Relaxed structures: YScN2

Films of YScN2 with (010) faces were cut to different thicknesses. Each has the bulk's composition, and bare surfaces. Indices refer to the conventional cell of the ordered crystal (C2/m). On the cubic axes of the simpler crystal in which Sc and Y aren't told apart, (010) is of the type {110}. The in-plane lattice was held at the bulk's, and all atoms relaxed.

The (010) surface of YScN2 (C2/m), 5.0 Å film, relaxed in PBE (VASP):
24
Lattice="5.7994 0 0 -1.9418 10.8929 0 0 0 16.3369" pbc="T T F"
Y 4.619 1.29 6.522
Y -0.761 9.603 6.522
N 1.381 2.828 6.589
N -0.971 5.446 6.6
N 2.477 8.065 6.589
N 2.9 0 6.686
Sc 2.936 4.141 6.683
Sc 0.922 6.752 6.683
N 0 0 8.168
Sc 1.919 1.464 8.168
N 3.9 2.682 8.168
Y 0.046 4.048 8.168
N 1.929 5.446 8.168
Y 3.811 6.845 8.168
N -0.043 8.211 8.168
Sc 1.939 9.429 8.168
N 2.9 0 9.651
N 1.381 2.828 9.748
Sc 2.936 4.141 9.654
N -0.971 5.446 9.736
Sc 0.922 6.752 9.654
N 2.477 8.065 9.748
Y 4.619 1.29 9.815
Y -0.761 9.603 9.815

The (010) surface of YScN2 (C2/m), 6.7 Å film, relaxed in PBE (VASP):
32
Lattice="5.7994 0 0 -1.9418 10.8929 0 0 0 18.0053" pbc="T T F"
Y 4.803 1.391 6.474
Y -0.945 9.502 6.474
N 2.9 0 6.658
N 1.143 2.758 6.674
N -0.971 5.446 6.669
N 2.715 8.135 6.674
Sc 2.874 4.097 6.767
Sc 0.983 6.796 6.767
N 0 0 7.898
Sc 1.96 1.357 7.938
Sc 1.897 9.536 7.938
N 3.837 2.696 7.984
N 0.021 8.197 7.984
Y 0.015 4.082 8.115
N 1.929 5.446 8.079
Y 3.842 6.811 8.115
N 2.9 0 9.927
Y 4.813 1.364 9.891
Y -0.956 9.529 9.891
N 0.991 2.751 10.021
N 2.866 8.142 10.021
Sc 2.868 4.09 10.068
N -0.971 5.446 10.107
Sc 0.989 6.803 10.068
Sc 1.954 1.349 11.238
Sc 1.904 9.544 11.238
N 0 0 11.336
N 3.686 2.688 11.331
N 1.929 5.446 11.348
N 0.172 8.205 11.331
Y 0.026 4.055 11.532
Y 3.832 6.838 11.532

The (010) surface of YScN2 (C2/m), 8.3 Å film, relaxed in PBE (VASP):
40
Lattice="5.7994 0 0 -1.9418 10.8929 0 0 0 19.6738" pbc="T T F"
Y 4.661 1.316 6.511
Y -0.804 9.577 6.511
N 1.294 2.806 6.635
N -0.971 5.446 6.59
N 2.563 8.087 6.635
N 2.9 0 6.722
Sc 2.885 4.105 6.741
Sc 0.972 6.788 6.741
N 0 0 7.983
Sc 1.924 1.414 8.112
N 3.841 2.71 8.112
Y 0.005 4.069 8.092
Y 3.852 6.824 8.092
N 0.017 8.183 8.112
Sc 1.933 9.479 8.112
N 1.929 5.446 8.195
N 2.9 0 9.837
Y 4.772 1.328 9.837
N 1.097 2.682 9.837
Sc 2.854 4.089 9.837
N -0.971 5.446 9.837
Sc 1.003 6.804 9.837
N 2.76 8.211 9.837
Y -0.914 9.565 9.837
N 1.929 5.446 11.478
Sc 1.924 1.414 11.562
N 3.841 2.71 11.562
Y 0.005 4.069 11.582
Y 3.852 6.824 11.582
N 0.017 8.183 11.562
Sc 1.933 9.479 11.562
N 0 0 11.691
Sc 2.885 4.105 12.933
Sc 0.972 6.788 12.933
N 2.9 0 12.952
N 1.294 2.806 13.038
N 2.563 8.087 13.038
N -0.971 5.446 13.084
Y 4.661 1.316 13.163
Y -0.804 9.577 13.163
